Crystal record: AuZn5 (P4/mmm)

This crystal was derived from AgZn5 (Cmmm) by replacing Ag by Au, then relaxing it anew from a structure of space group P4/mmm.

How was it computed?
VASP relaxed the cell in r2SCAN, with PBE PAW potentials (Zn, Au), a 450 eV cutoff, Gaussian smearing of 0.1 eV. A copy was also relaxed with the machine-learned potential PET-MAD-S 1.6.

Computing times, on virtual CPUs of a shared Intel Xeon server
Method | k-points | One run
r2SCAN (VASP) | 13×13×3 | 2.8 min on 2 CPUs
TPSS (VASP) | 13×13×3 | 4.5 min on 2 CPUs
HSE06 (VASP) | 14×14×4 | 50 min on 16 CPUs
PET-MAD-S 1.6 | n/a | under 1 s on 1 CPU
One run is the wall time to compute the 6-atom cell from scratch, at fixed geometry with those k-points, plus any analysis of its bands, orbitals and charges, which differs between methods. HSE06 (VASP) takes its exact exchange from every second k-point along each axis.

Optical values are for the mean permittivity over polarisations, from direct transitions, broadened by 0.1 eV or more, and lack excitons, local fields and phonons. They have a k-mesh of their own (22×22×6), which can leave them a few per cent off. Free electrons have Gaussian fillings of 0.2 eV here, and an assumed damping of 0.1 eV. In tests on known metals, the reflectance of orange or red light was typically 5 points off, but up to 30 in coloured ones such as copper and gold. In tests on known crystals, the index and extinction at 193 nm were typically 0.1 off, and at times 0.6. The density of states is a broadened average over interpolated bands, and can be 20% or more from the value at the Fermi level itself.

Where are the atoms?
{"space_group": "P4/mmm (No. 123)", "abc_angstrom": [2.817, 2.817, 11.218], "angles": [90, 90, 90], "sites": [["Zn", "1d", 0.5, 0.5, 0.5], ["Zn", "2g", 0, 0, 0.3364], ["Zn", "2h", 0.5, 0.5, 0.176], ["Au", "1a", 0, 0, 0]]}

What does the calculation predict?
Property | Method and value
Formation energy (eV/atom) | r2SCAN gives −0.022, PET-MAD-S 1.6 gives −0.044
Volume per atom (Å³) | r2SCAN gives 14.84, PET-MAD-S 1.6 gives 14.91
Reflectance at 589 nm (%) | r2SCAN gives 86.5
Refractive index at 589 nm | r2SCAN gives 1.25
Extinction coefficient at 193 nm | r2SCAN gives 1.83
Bulk modulus (GPa) | PET-MAD-S 1.6 gives 82
Density of states at E_F (states/eV per atom) | r2SCAN gives 0.27

It has no band gap in r2SCAN, and the states at the Fermi level are mainly Zn s and Zn p. It has none in HSE06 either.

What is known of its stability?
At 0 K, PET-MAD-S 1.6 finds a vibration that is very soft or unstable. In r2SCAN another structure, of space group P-62m, lies 95 meV/atom lower.